Relaxed structures: GeSi5N8

In GeSi5N8, one N atom in 16 (site 1 of 8) was replaced by C, O or S. All runs used one cell of 28 atoms, in which the atoms and the lattice relaxed.

O substituting for N (site 1 of 8) in GeSi5N8 (Pm), 1 in 16, spin-polarized, relaxed in PBE (VASP):
28
Lattice="0 -5.9068 0 -3.8228 0 6.7999 -3.9132 2.9534 -6.8527" pbc="T T T"
N -4.96 -1.49 -4.778
N -4.96 1.49 -4.778
Ge -4.082 0 -4.164
Ge -4.116 -2.953 -4.121
N -3.911 -2.953 -2.26
N -1.428 -4.436 -2.045
N -1.428 -1.471 -2.045
O -3.857 0 -1.868
Si -2.29 -2.953 -1.584
Si -2.215 0 -1.483
Si -5.334 -2.953 -1.24
Si -5.366 0 -1.116
N -5.377 -1.511 -0.244
N -5.377 1.511 -0.244
N -2.492 -2.953 0.165
N -2.43 0 0.228
Si -2.478 -4.425 1.149
Si -2.478 -1.482 1.149
Si -5.417 -1.49 1.519
Si -5.417 1.49 1.519
N -6.176 0 1.891
N -6.207 -2.953 2.03
N -3.827 -4.411 2.253
N -3.827 -1.495 2.253
Si -3.631 -4.428 4.002
Si -3.631 -1.479 4.002
N -2.815 0 4.522
N -2.779 -2.953 4.554

S substituting for N (site 1 of 8) in GeSi5N8 (Pm), 1 in 16, spin-polarized, relaxed in PBE (VASP):
28
Lattice="0 -5.8975 0 -3.9356 0 6.7076 -4.0089 2.9488 -6.7496" pbc="T T T"
Ge -4.147 0 -5.418
N -5.074 -1.5 -4.77
N -5.074 1.5 -4.77
Ge -4.197 -2.949 -4.028
S -4.062 0 -2.472
N -3.98 -2.949 -2.158
N -1.401 -4.417 -1.89
N -1.401 -1.48 -1.89
Si -2.338 -2.949 -1.512
Si -2.241 0 -1.454
Si -5.421 -2.949 -1.149
Si -5.572 0 -1.038
N -5.496 -1.507 -0.14
N -5.496 1.507 -0.14
N -2.607 -2.949 0.243
N -2.692 0 0.225
Si -2.601 -4.448 1.194
Si -2.601 -1.449 1.194
Si -5.521 -1.493 1.621
Si -5.521 1.493 1.621
N -6.316 0 2.01
N -6.346 -2.949 2.124
N -3.925 -4.418 2.33
N -3.925 -1.48 2.33
Si -3.729 -4.42 4.081
Si -3.729 -1.477 4.081
N -2.952 -2.949 4.631
N -2.861 0 4.554
